Crystal record: CdGeSe3 (R3c)

This crystal was modelled from ZnGeSe3 (R3c; itself made from ZnSnO3 by substitution) by replacing Zn by Cd.

How was it computed?
We optimised the atoms and lattice with plane-wave PBEsol in GPAW, keeping the symmetry.

Computing times, on virtual CPUs of a shared server
Method | k-points | One run
PBEsol (GPAW) | 6×6×6 | 3.3 min on 4 CPUs
One run is the wall time to compute the 10-atom cell from scratch, at fixed geometry with those k-points, plus any analysis of its bands, orbitals and charges, which differs between methods.

A machine-learned potential finds that this structure, once disturbed, distorts and gains at least 152 meV per atom.

Where are the atoms?
{"space_group": "R3c (No. 161, hexagonal axes)", "abc_angstrom": [6.703, 6.703, 17.973], "angles": [90, 90, 120], "sites": [["Cd", "6a", 0, 0, 0.2156], ["Ge", "6a", 0, 0, 0.4853], ["Se", "18b", 0.0291, 0.3041, 0.1002]]}

Cd has 6 Se at 2.69 to 2.85 Å; Ge has 6 Se at 2.44 to 2.84 Å.

What does the calculation predict?
Property | PBEsol
Formation energy (eV/atom) | −0.197
Volume per atom (Å³) | 23.31

It has no band gap in PBEsol. The machine-learned potential MACE-MPA-0 has no result, as it relaxes the crystal to another structure.